Relaxed structures: SiGe3O8

One point defect at a time was put into SiGe3O8: O vacancy (site 1 of 3); Ge vacancy (site 1 of 2). The perfect cell has 36 atoms. Its lattice was held, and the atoms relaxed.

A neutral Ge vacancy (site 1 of 2) in SiGe3O8 (Immm), 36-atom cell, spin-polarized, relaxed in PBE (VASP):
35
Lattice="4.4152 4.4152 0 4.4311 -4.4311 0 0.008 -4.4231 -8.5648" pbc="T T T"
Si 4.423 -0.008 -8.555
O 3.089 -5.774 -8.542
O 5.774 -3.089 -8.542
O 8.019 -3.604 -7.188
Ge 2.216 -2.216 -7.17
O 5.258 -0.843 -7.188
O 5.278 -5.278 -7.093
O 3.584 -3.584 -7.093
Ge 6.639 -2.224 -7.026
O 3.184 -5.678 -5.791
O 5.678 -3.184 -5.791
Si 4.431 -4.431 -5.714
O 1.354 -3.077 -5.719
O 3.077 -1.354 -5.719
Ge 4.423 -0.008 -5.709
O 5.273 -5.273 -4.364
O 3.59 -3.59 -4.364
Ge 2.216 -2.216 -4.28
O 5.208 -0.793 -4.173
O 3.638 0.777 -4.173
Ge 4.431 -4.431 -2.853
O 5.737 -3.126 -2.861
O 7.541 -1.322 -2.861
O 3.089 -1.342 -2.833
Si 4.423 -0.008 -2.821
O 5.757 1.326 -2.833
Ge 6.639 -2.224 -1.556
O 5.259 -0.844 -1.501
O 3.588 0.828 -1.501
Ge 2.216 -2.216 -1.39
O 3.589 -3.589 -1.322
O 0.842 -0.842 -1.322
O 5.758 -3.105 -0.015
O 7.52 -1.343 -0.015
Ge 4.423 -0.008 -0.009
